Computed properties of Sn2GeSeTe2 (Cm)

The starting structure is that of Sn2GeTe3 (P-3m1), with 1/3 of the Te replaced by Se in one ordered arrangement.

Method
The geometry is from PBE (GPAW, 550 eV cutoff) under symmetry constraints. Values from the machine-learned potential PET-MAD-S 1.6 follow a separate relaxation.

Computing times, on virtual CPUs of a shared server
Method | k-points | One run
PBE (GPAW) | 6×4×6 | 5.6 min on 8 CPUs
SCAN (VASP) | 6×4×6 | not given
PET-MAD-S 1.6 | n/a | under 1 s on 1 CPU
One run is the wall time to compute the 12-atom cell from scratch, at fixed geometry with those k-points, plus any analysis of its bands, orbitals and charges, which differs between methods.

Properties
Method | Formation energy (eV/atom) | Bulk modulus (GPa)
PBE | −0.256 | n/a
PET-MAD-S 1.6 | −0.229 | 27

Stability
At 0 K, PET-MAD-S 1.6 finds no imaginary vibration in a supercell of 24 atoms.

Structure
data_Sn2GeSeTe2
_symmetry_space_group_name_H-M 'Cm'
_symmetry_Int_Tables_number 8
_cell_length_a 23.24
_cell_length_b 4.331
_cell_length_c 7.484
_cell_angle_alpha 90
_cell_angle_beta 108.6
_cell_angle_gamma 90
loop_
_atom_site_label
_atom_site_fract_x
_atom_site_fract_y
_atom_site_fract_z
Ge1 0.2461 0 0.2461
Ge2 0.7472 0 0.747
Se1 0.3334 0 0.6682
Se2 0.0088 0 0.0084
Sn1 0.9035 0 0.5874
Sn2 0.0776 0 0.4011
Sn3 0.4095 0 0.0583
Sn4 0.5774 0 0.9204
Te1 0.68 0 0.3469
Te2 0.1799 0 0.8466
Te3 0.835 0 0.1668
Te4 0.5016 0 0.5029